Crystal record: Cs2K2Fe3O6 (C2/m)

The starting structure is that of K4Ni3O6 (C2/m), with Ni replaced by Fe, and the K on one of its sites replaced by Cs.

Method
VASP relaxed the atoms and the lattice in PBE+U, with PBE PAW potentials (O, K_sv, Fe_pv, Cs_sv), a 520 eV cutoff, Gaussian smearing of 0.05 eV, U = 5.3 eV on Fe d and 4×3×3 k-points along the computed cell's own vectors. r2SCAN was run once at that geometry, with no U, from the same starting spins. The spins are collinear and spin–orbit coupling is left out, so no moment has an orbital part. An atom's moment is the part within a sphere round it, so the atoms' moments needn't add up to the cell's. In a test, such moments on V to Ni lay typically 0.2 to 0.4 μB from measured ordered moments. In a test, a search of spin orders like the one below ended with antiparallel spins for three in four known antiferromagnets, and with parallel ones for seven in eight ferromagnets.

Computing times, on virtual CPUs of a shared server
Method | k-points | Work | Runs | Total CPU time
PBE+U (VASP) | 4×3×3 | 1 cell of 26 atoms, relaxed | 17 | 22 h
r2SCAN (VASP) | 4×3×3 | 1 cell of 26 atoms, fixed geometry | 1 | 3.8 h
A total includes any relaxation, mostly from another method's geometry, and further runs for band edges, spin states, other properties or references, whose cells and meshes can differ.

The PBE+U formation energy is against the pure elements, each relaxed by the same method but with no U on Fe. It includes the fitted corrections of Wang et al. (2021) that the Materials Project uses: −0.687 eV for each O and −2.256 eV for each Fe. In a test on known compounds, such values lay typically 0.05 eV per atom from measured enthalpies, and over 0.18 in one case of ten. It doesn't show whether the crystal is stable against other compounds.

Results
Net spin moment of the 26-atom cell: PBE+U gives 0.00 μB, r2SCAN gives 0.00 μB
Formation energy: PBE+U gives −1.598 eV/atom
Volume: PBE+U gives 21.01 Å³ per atom

In PBE+U the state given has antiparallel spins that cancel, and a gap at the computed k-points. Its spins started with sizes of 5 μB on Fe. The cell was doubled to hold this order. The crystal was first relaxed from a start with parallel spins, and two other patterns of signs were then tried at that geometry. The lower lay 21 meV per atom of Fe below the first state, so it was relaxed in its turn and is the one given. The first had parallel spins, with a net moment of 20.00 μB for this cell. An order that wasn't tried may lie lower. The relaxation kept the symmetry of the atoms and their starting spins. Any distortions of under 0.02 Å were then averaged out.

Structure
The crystal is monoclinic (C2/m). Its 26-atom cell in fractional coordinates:
a, b, c = 6.075, 10.084, 10.378 Å; α, β, γ = 107.16°, 73.76°, 76.2°
O 0.2586 0.5168 0.3402
O 0.857 0.2176 0.041
O 0.7414 0.4832 0.6598
O 0.143 0.7824 0.959
O 0.195 0.6525 0.1525
O 0.805 0.3475 0.8475
O 0.2586 0.0168 0.8402
O 0.857 0.7176 0.541
O 0.7414 0.9832 0.1598
O 0.143 0.2824 0.459
O 0.195 0.1525 0.6525
O 0.805 0.8475 0.3475
K 0.3509 0.4868 0.8641
K 0.6491 0.5132 0.1359
K 0.3509 0.9868 0.3641
K 0.6491 0.0132 0.6359
Fe 0 0 0
Fe 0.0293 0.1816 0.8477
Fe 0.9707 0.8184 0.1523
Fe 0 0.5 0.5
Fe 0.0293 0.6816 0.3477
Fe 0.9707 0.3184 0.6523
Cs 0.3418 0.2271 0.1148
Cs 0.6582 0.7729 0.8852
Cs 0.3418 0.7271 0.6148
Cs 0.6582 0.2729 0.3852

Spin moments in μB, in the same order of atoms:
PBE+U: −0.06 0.06 −0.06 0.06 0.00 0.00 0.06 −0.06 0.06 −0.06 0.00 0.00 0.00 0.00 0.00 0.00 3.68 −3.02 −3.02 −3.68 3.02 3.02 0.00 0.00 0.00 0.00
r2SCAN: −0.03 0.03 −0.03 0.03 0.00 0.00 0.03 −0.03 0.03 −0.03 0.00 0.00 0.00 0.00 0.00 0.00 3.55 −2.77 −2.77 −3.54 2.77 2.77 0.00 0.00 0.00 0.00